Relaxed structures: Sb

Biaxial strain was applied to pure Sb in the (0001) plane. Positive strain is tensile. The atoms and the rest of the lattice relaxed, so that the only stress is the imposed one.

Sb (R-3m), relaxed in vdW-DF-cx (SIESTA):
{"group": "R-3m", "cell": {"a": 4.371, "c": 11.275}, "sites": [["Sb", "6c", 0, 0, 0.2649]]}

Sb (R-3m), -2% biaxial strain in the (0001) plane, relaxed in PBEsol (our DFT code):
{"group": "R-3m", "cell": {"a": 4.236, "c": 11.344}, "sites": [["Sb", "6c", 0, 0, 0.2641]]}

Sb (R-3m), -2% biaxial strain in the (0001) plane, relaxed in vdW-DF-cx (SIESTA):
{"group": "R-3m", "cell": {"a": 4.283, "c": 11.562}, "sites": [["Sb", "6c", 0, 0, 0.2646]]}

Sb (R-3m), -1% biaxial strain in the (0001) plane, relaxed in PBEsol (our DFT code):
{"group": "R-3m", "cell": {"a": 4.279, "c": 11.193}, "sites": [["Sb", "6c", 0, 0, 0.2644]]}

Sb (R-3m), -1% biaxial strain in the (0001) plane, relaxed in vdW-DF-cx (SIESTA):
{"group": "R-3m", "cell": {"a": 4.327, "c": 11.414}, "sites": [["Sb", "6c", 0, 0, 0.2648]]}

Sb (R-3m), +1% biaxial strain in the (0001) plane, relaxed in PBEsol (our DFT code):
{"group": "R-3m", "cell": {"a": 4.365, "c": 10.961}, "sites": [["Sb", "6c", 0, 0, 0.2646]]}

Sb (R-3m), +1% biaxial strain in the (0001) plane, relaxed in vdW-DF-cx (SIESTA):
{"group": "R-3m", "cell": {"a": 4.415, "c": 11.158}, "sites": [["Sb", "6c", 0, 0, 0.265]]}

Sb (R-3m), +2% biaxial strain in the (0001) plane, relaxed in PBEsol (our DFT code):
{"group": "R-3m", "cell": {"a": 4.409, "c": 10.848}, "sites": [["Sb", "6c", 0, 0, 0.2647]]}

Sb (R-3m), +2% biaxial strain in the (0001) plane, relaxed in vdW-DF-cx (SIESTA):
{"group": "R-3m", "cell": {"a": 4.458, "c": 11.046}, "sites": [["Sb", "6c", 0, 0, 0.265]]}

Sb (R-3m), +2% biaxial strain in the (0001) plane, other dimensions held, relaxed in PBEsol (our DFT code):
{"group": "R-3m", "cell": {"a": 4.409, "c": 11.074}, "sites": [["Sb", "6c", 0, 0, 0.2659]]}

Sb (R-3m), +2% biaxial strain in the (0001) plane, other dimensions held, relaxed in vdW-DF-cx (SIESTA):
{"group": "R-3m", "cell": {"a": 4.458, "c": 11.275}, "sites": [["Sb", "6c", 0, 0, 0.2663]]}
